Relaxed structures: Mo4Ag

In Mo4Ag, every Ag atom was replaced by Al, Cu or Ru. Each began in the structure of Mo4Ag, and the atoms and the lattice relaxed within its symmetry.

Mo4Al (I4/m), relaxed in r2SCAN+SOC:
{"group": "I4/m", "cell": {"a": 6.981, "c": 3.165}, "sites": [["Al", "2a", 0, 0, 0], ["Mo", "8h", 0.1102, 0.3069, 0.5]]}

Mo4Cu (I4/m), relaxed in PBEsol:
{"group": "I4/m", "cell": {"a": 6.823, "c": 3.16}, "sites": [["Cu", "2a", 0, 0, 0], ["Mo", "8h", 0.1081, 0.303, 0.5]]}

Mo4Cu (I4/m), relaxed in r2SCAN+SOC:
{"group": "I4/m", "cell": {"a": 6.868, "c": 3.179}, "sites": [["Cu", "2a", 0, 0, 0], ["Mo", "8h", 0.1083, 0.3031, 0.5]]}

Mo4Ru (I4/m), relaxed in r2SCAN:
{"group": "I4/m", "cell": {"a": 6.988, "c": 3.127}, "sites": [["Mo", "8h", 0.1076, 0.3048, 0.5], ["Ru", "2a", 0, 0, 0]]}

Mo4Ru (I4/m), relaxed in PBEsol:
{"group": "I4/m", "cell": {"a": 6.942, "c": 3.111}, "sites": [["Mo", "8h", 0.1082, 0.305, 0.5], ["Ru", "2a", 0, 0, 0]]}

Mo4Ru (I4/m), relaxed in r2SCAN+SOC:
{"group": "I4/m", "cell": {"a": 6.988, "c": 3.129}, "sites": [["Mo", "8h", 0.1076, 0.3049, 0.5], ["Ru", "2a", 0, 0, 0]]}

Mo4Cu (I4/m), held on the lattice of Mo4Ag, relaxed in r2SCAN:
{"group": "I4/m", "cell": {"a": 7.07, "c": 3.195}, "sites": [["Cu", "2a", 0, 0, 0], ["Mo", "8h", 0.109, 0.3054, 0.5]]}

Mo4Cu (I4/m), held on the lattice of Mo4Ag, relaxed in PBEsol:
{"group": "I4/m", "cell": {"a": 7.015, "c": 3.178}, "sites": [["Cu", "2a", 0, 0, 0], ["Mo", "8h", 0.1088, 0.3051, 0.5]]}

Mo4Cu (I4/m), held on the lattice of Mo4Ag, relaxed in r2SCAN+SOC:
{"group": "I4/m", "cell": {"a": 7.07, "c": 3.195}, "sites": [["Cu", "2a", 0, 0, 0], ["Mo", "8h", 0.1089, 0.3052, 0.5]]}
